Relaxed structures: MgSiO3

In MgSiO3, a fraction x of the Si atoms was replaced by Ge. Every composition used one cell of 10 atoms with 2 of these sites, and the atoms and the lattice relaxed.

MgSiO3 (Cmcm), relaxed in rSCAN (VASP):
{"group": "Cmcm", "cell": {"a": 2.679, "b": 9.061, "c": 6.638}, "sites": [["Mg", "4c", 0, 0.2597, 0.75], ["O", "4c", 0, 0.0732, 0.25], ["O", "8f", 0, 0.3735, 0.0561], ["Si", "4a", 0, 0, 0]]}

MgSiO3 (Cmcm), relaxed in revPBE0 (our DFT code):
{"group": "Cmcm", "cell": {"a": 2.69, "b": 9.135, "c": 6.675}, "sites": [["Mg", "4c", 0, 0.2608, 0.75], ["O", "4c", 0, 0.0724, 0.25], ["O", "8f", 0, 0.3745, 0.0554], ["Si", "4a", 0, 0, 0]]}

Mg2SiGeO6 (C2/m), relaxed in rSCAN (VASP):
{"group": "C2/m", "cell": {"a": 9.201, "b": 2.747, "c": 6.791, "beta": 91.48}, "sites": [["Ge", "2a", 0, 0, 0], ["Mg", "4i", 0.2401, 0.5, 0.7404], ["O", "4i", 0.0787, 0, 0.7412], ["O", "4i", 0.1242, 0.5, 0.4447], ["O", "4i", 0.1345, 0.5, 0.0624], ["Si", "2c", 0, 0, 0.5]]}

Mg2SiGeO6 (C2/m), relaxed in revPBE0 (our DFT code):
{"group": "C2/m", "cell": {"a": 9.265, "b": 2.755, "c": 6.822, "beta": 91.53}, "sites": [["Ge", "2a", 0, 0, 0], ["Mg", "4i", 0.2389, 0.5, 0.7405], ["O", "4i", 0.0775, 0, 0.7418], ["O", "4i", 0.1233, 0.5, 0.4457], ["O", "4i", 0.1323, 0.5, 0.0616], ["Si", "2c", 0, 0, 0.5]]}

Mg2SiGeO6 (C2/m), relaxed in LDA (SIESTA):
{"group": "C2/m", "cell": {"a": 9.174, "b": 2.749, "c": 6.744, "beta": 90.82}, "sites": [["Ge", "2a", 0, 0, 0], ["Mg", "4i", 0.2399, 0.5, 0.7418], ["O", "4i", 0.0777, 0, 0.7398], ["O", "4i", 0.1254, 0.5, 0.4426], ["O", "4i", 0.1369, 0.5, 0.0574], ["Si", "2c", 0, 0, 0.5]]}

MgGeO3 (Cmcm), relaxed in revPBE0 (our DFT code):
{"group": "Cmcm", "cell": {"a": 2.818, "b": 9.391, "c": 6.957}, "sites": [["Ge", "4a", 0, 0, 0], ["Mg", "4c", 0, 0.2612, 0.75], ["O", "4c", 0, 0.0827, 0.25], ["O", "8f", 0, 0.3702, 0.0595]]}

MgGeO3 (Cmcm), relaxed in LDA (SIESTA):
{"group": "Cmcm", "cell": {"a": 2.82, "b": 9.319, "c": 6.885}, "sites": [["Ge", "4a", 0, 0, 0], ["Mg", "4c", 0, 0.2602, 0.75], ["O", "4c", 0, 0.0838, 0.25], ["O", "8f", 0, 0.3659, 0.0588]]}
